Relaxed structures: In4SeS

Biaxial strain was applied to In4SeS in the (001) plane. Positive strain is tensile. Indices refer to the conventional cell of the ordered crystal (Amm2). The atoms and the rest of the lattice relaxed, so that the only stress is the imposed one.

In4SeS (Amm2), +0.5% biaxial strain in the (001) plane, relaxed in r2SCAN:
{"group": "Amm2", "cell": {"a": 6.059, "b": 4.058, "c": 12.687}, "sites": [["In", "2a", 0, 0, 0.6673], ["In", "2a", 0, 0, 0.9854], ["In", "2b", 0.5, 0, 0.0207], ["In", "2b", 0.5, 0, 0.327], ["S", "2b", 0.5, 0, 0.6768], ["Se", "2a", 0, 0, 0.3228]]}

In4SeS (Amm2), +0.5% biaxial strain in the (001) plane, relaxed in PBEsol:
{"group": "Amm2", "cell": {"a": 5.96, "b": 4.006, "c": 12.615}, "sites": [["In", "2a", 0, 0, 0.6649], ["In", "2a", 0, 0, 0.9834], ["In", "2b", 0.5, 0, 0.023], ["In", "2b", 0.5, 0, 0.3293], ["S", "2b", 0.5, 0, 0.6767], ["Se", "2a", 0, 0, 0.3227]]}

In4SeS (Amm2), +0.5% biaxial strain in the (001) plane, relaxed in HSE06:
{"group": "Amm2", "cell": {"a": 6.077, "b": 4.076, "c": 12.709}, "sites": [["In", "2a", 0, 0, 0.6669], ["In", "2a", 0, 0, 0.9827], ["In", "2b", 0.5, 0, 0.0242], ["In", "2b", 0.5, 0, 0.3274], ["S", "2b", 0.5, 0, 0.6752], ["Se", "2a", 0, 0, 0.3237]]}

In4SeS (Amm2), +1% biaxial strain in the (001) plane, relaxed in r2SCAN:
{"group": "Amm2", "cell": {"a": 6.089, "b": 4.078, "c": 12.643}, "sites": [["In", "2a", 0, 0, 0.6674], ["In", "2a", 0, 0, 0.9852], ["In", "2b", 0.5, 0, 0.021], ["In", "2b", 0.5, 0, 0.327], ["S", "2b", 0.5, 0, 0.6765], ["Se", "2a", 0, 0, 0.323]]}

In4SeS (Amm2), +1% biaxial strain in the (001) plane, relaxed in PBEsol:
{"group": "Amm2", "cell": {"a": 5.99, "b": 4.026, "c": 12.562}, "sites": [["In", "2a", 0, 0, 0.6652], ["In", "2a", 0, 0, 0.9834], ["In", "2b", 0.5, 0, 0.023], ["In", "2b", 0.5, 0, 0.3291], ["S", "2b", 0.5, 0, 0.6763], ["Se", "2a", 0, 0, 0.323]]}

In4SeS (Amm2), +1% biaxial strain in the (001) plane, relaxed in HSE06:
{"group": "Amm2", "cell": {"a": 6.107, "b": 4.096, "c": 12.666}, "sites": [["In", "2a", 0, 0, 0.6669], ["In", "2a", 0, 0, 0.9826], ["In", "2b", 0.5, 0, 0.0243], ["In", "2b", 0.5, 0, 0.3274], ["S", "2b", 0.5, 0, 0.6751], ["Se", "2a", 0, 0, 0.3237]]}

In4SeS (Amm2), +1.5% biaxial strain in the (001) plane, relaxed in r2SCAN:
{"group": "Amm2", "cell": {"a": 6.119, "b": 4.098, "c": 12.602}, "sites": [["In", "2a", 0, 0, 0.6674], ["In", "2a", 0, 0, 0.9849], ["In", "2b", 0.5, 0, 0.0214], ["In", "2b", 0.5, 0, 0.327], ["S", "2b", 0.5, 0, 0.6762], ["Se", "2a", 0, 0, 0.3231]]}

In4SeS (Amm2), +1.5% biaxial strain in the (001) plane, relaxed in PBEsol:
{"group": "Amm2", "cell": {"a": 6.02, "b": 4.046, "c": 12.512}, "sites": [["In", "2a", 0, 0, 0.6653], ["In", "2a", 0, 0, 0.9834], ["In", "2b", 0.5, 0, 0.0231], ["In", "2b", 0.5, 0, 0.329], ["S", "2b", 0.5, 0, 0.6759], ["Se", "2a", 0, 0, 0.3233]]}

In4SeS (Amm2), +1.5% biaxial strain in the (001) plane, relaxed in HSE06:
{"group": "Amm2", "cell": {"a": 6.138, "b": 4.117, "c": 12.625}, "sites": [["In", "2a", 0, 0, 0.0246], ["In", "2a", 0, 0, 0.3273], ["In", "2b", 0.5, 0, 0.6669], ["In", "2b", 0.5, 0, 0.9825], ["S", "2a", 0, 0, 0.6751], ["Se", "2b", 0.5, 0, 0.3237]]}

In4SeS (Amm2), +1.5% biaxial strain in the (001) plane, other dimensions held, relaxed in r2SCAN:
{"group": "Amm2", "cell": {"a": 6.119, "b": 4.098, "c": 12.732}, "sites": [["In", "2a", 0, 0, 0.668], ["In", "2a", 0, 0, 0.9847], ["In", "2b", 0.5, 0, 0.0219], ["In", "2b", 0.5, 0, 0.3263], ["S", "2b", 0.5, 0, 0.6756], ["Se", "2a", 0, 0, 0.3235]]}

In4SeS (Amm2), +1.5% biaxial strain in the (001) plane, other dimensions held, relaxed in PBEsol:
{"group": "Amm2", "cell": {"a": 6.02, "b": 4.046, "c": 12.666}, "sites": [["In", "2a", 0, 0, 0.666], ["In", "2a", 0, 0, 0.9832], ["In", "2b", 0.5, 0, 0.0234], ["In", "2b", 0.5, 0, 0.3281], ["S", "2b", 0.5, 0, 0.6752], ["Se", "2a", 0, 0, 0.3239]]}

In4SeS (Amm2), +1.5% biaxial strain in the (001) plane, other dimensions held, relaxed in HSE06:
{"group": "Amm2", "cell": {"a": 6.138, "b": 4.117, "c": 12.758}, "sites": [["In", "2a", 0, 0, 0.6677], ["In", "2a", 0, 0, 0.9822], ["In", "2b", 0.5, 0, 0.025], ["In", "2b", 0.5, 0, 0.3266], ["S", "2b", 0.5, 0, 0.6741], ["Se", "2a", 0, 0, 0.3245]]}
